Tetragonal Ba2SrMnSO5 from first principles

Ba2SrMnSO5 was derived from Ba2CaMnO6 (I4/m) by replacing Ca by Sr, then replacing 16.7% of the O by S in an ordered pattern.

How was it computed?
GPAW relaxed the cell in PBEsol, with GPAW's PBE PAW data sets, plane waves to 800 eV, Gaussian smearing of 0.1 eV.

Computing times, on virtual CPUs of a shared Intel Xeon server
Method | k-points | One run
PBEsol (GPAW) | 8×8×8 | 5.6 min on 8 CPUs
r2SCAN (VASP) | 8×8×8 | not given
HSE06 (VASP) | 4×4×4 | not given
PBEsol+DMFT (w2dynamics) | 6×6×6 | not given
One run is the wall time to compute the 10-atom cell from scratch, at fixed geometry with those k-points, plus any analysis of its bands, orbitals and charges, which differs between methods. DMFT's k-points and times are for primitive cells, which can have fewer atoms, and one run covers its bands and all the iterations of its loop.

The formation energy's elemental references include antiferromagnetic fcc Mn and the S8 molecule. The spins were started parallel, and another order may lie lower.

Where are the atoms?
The crystal is tetragonal (I4mm). Its primitive cell in POSCAR format:
Ba2SrMnSO5
1.0
-2.9757 2.9757 4.9205
2.9757 -2.9757 4.9205
2.9757 2.9757 -4.9205
S O Sr Mn Ba
1 5 1 1 2
Direct
0.2772 0.2772 0
0.7265 0.7265 0
0.3101 0.3101 0.5716
0.7385 0.7385 0.4284
0.3101 0.7385 0
0.7385 0.3101 0
0.9688 0.9688 0
0.5467 0.5467 0
0.6919 0.1919 0.5
0.1919 0.6919 0.5

Sr has 5 O at 2.38 to 2.47 and 1 S at 3.03 Å.

What does the calculation predict?
Property | PBEsol
Band gap (eV) | 0.06
Formation energy (eV/atom) | −2.044
Spin moment per atom (μB) | 0.10
Volume per atom (Å³) | 17.43

The PBEsol gap is so narrow that the bands may be crossed or inverted. Dynamical mean-field theory (PBEsol+DMFT in w2dynamics; U = 6.8 eV and J = 0.76 eV on Mn d; a static U of 8 eV on O p and 3 eV on S p) describes the paramagnet at 600 K. Such results depend on U and J, and some true Mott insulators stay metals. The paramagnet is a metal whose carriers scatter off the localised d electrons of Mn, so no mass enhancement is given. It has unscreened d moments of up to 2.5 μB.